Relaxed structures: Sc5YN6

A uniaxial stress strained Sc5YN6 along [100]. Positive strain is tensile. Indices refer to the conventional cell of the ordered crystal (C2/m). On the cubic axes of the simpler crystal in which Sc and Y aren't told apart, [100] is of the type <611>. The atoms and the rest of the lattice relaxed, so that the only stress is the imposed one.

Sc5YN6 (C2/m), +1% uniaxial strain along [100], relaxed in PBEsol:
{"group": "C2/m", "cell": {"a": 14.127, "b": 3.202, "c": 6.415, "beta": 103.39}, "sites": [["N", "4i", 0.0003, 0.5, 0.7627], ["N", "4i", 0.1684, 0, 0.0835], ["N", "4i", 0.1713, 0, 0.5864], ["Sc", "2a", 0, 0, 0], ["Sc", "4i", 0.1689, 0.5, 0.8377], ["Sc", "4i", 0.1692, 0.5, 0.3313], ["Y", "2c", 0, 0, 0.5]]}

Sc5YN6 (C2/m), +2% uniaxial strain along [100], relaxed in PBEsol:
{"group": "C2/m", "cell": {"a": 14.266, "b": 3.196, "c": 6.406, "beta": 103.5}, "sites": [["N", "4i", 0.0002, 0.5, 0.7628], ["N", "4i", 0.1686, 0, 0.0835], ["N", "4i", 0.1713, 0, 0.5862], ["Sc", "2a", 0, 0, 0], ["Sc", "4i", 0.1691, 0.5, 0.8376], ["Sc", "4i", 0.1694, 0.5, 0.3315], ["Y", "2c", 0, 0, 0.5]]}

Sc5YN6 (C2/m), +3% uniaxial strain along [100], relaxed in PBEsol:
{"group": "C2/m", "cell": {"a": 14.406, "b": 3.19, "c": 6.397, "beta": 103.59}, "sites": [["N", "4i", 0.0001, 0.5, 0.763], ["N", "4i", 0.1689, 0, 0.0836], ["N", "4i", 0.1712, 0, 0.5859], ["Sc", "2a", 0, 0, 0], ["Sc", "4i", 0.1693, 0.5, 0.8376], ["Sc", "4i", 0.1696, 0.5, 0.3317], ["Y", "2c", 0, 0, 0.5]]}

Sc5YN6 (C2/m), +3% uniaxial strain along [100], other dimensions held, relaxed in PBEsol:
{"group": "C2/m", "cell": {"a": 14.406, "b": 3.208, "c": 6.434, "beta": 103.64}, "sites": [["N", "4i", 0.0001, 0.5, 0.7628], ["N", "4i", 0.1689, 0, 0.0836], ["N", "4i", 0.1713, 0, 0.586], ["Sc", "2a", 0, 0, 0], ["Sc", "4i", 0.1693, 0.5, 0.8377], ["Sc", "4i", 0.1697, 0.5, 0.3316], ["Y", "2c", 0, 0, 0.5]]}
